Relaxed structures: CuPd2AuSn2

In CuPd2AuSn2, every Pd atom was replaced by Co, Ni or Ag. Each began in the structure of CuPd2AuSn2, and the atoms and the lattice relaxed within its symmetry.

CuPd2AuSn2 (P-3m1), unstable to distortion according to a learned potential, relaxed in PBE:
{"group": "P-3m1", "cell": {"a": 4.678, "c": 5.599}, "sites": [["Au", "1b", 0, 0, 0.5], ["Cu", "1a", 0, 0, 0], ["Pd", "2d", "1/3", "2/3", 0.7251], ["Sn", "2d", "1/3", "2/3", 0.2203]]}

CuNi2AuSn2 (P-3m1), held on the lattice of CuPd2AuSn2, relaxed in PBE:
{"group": "P-3m1", "cell": {"a": 4.678, "c": 5.599}, "sites": [["Au", "1b", 0, 0, 0.5], ["Cu", "1a", 0, 0, 0], ["Ni", "2d", "1/3", "2/3", 0.7366], ["Sn", "2d", "1/3", "2/3", 0.2276]]}
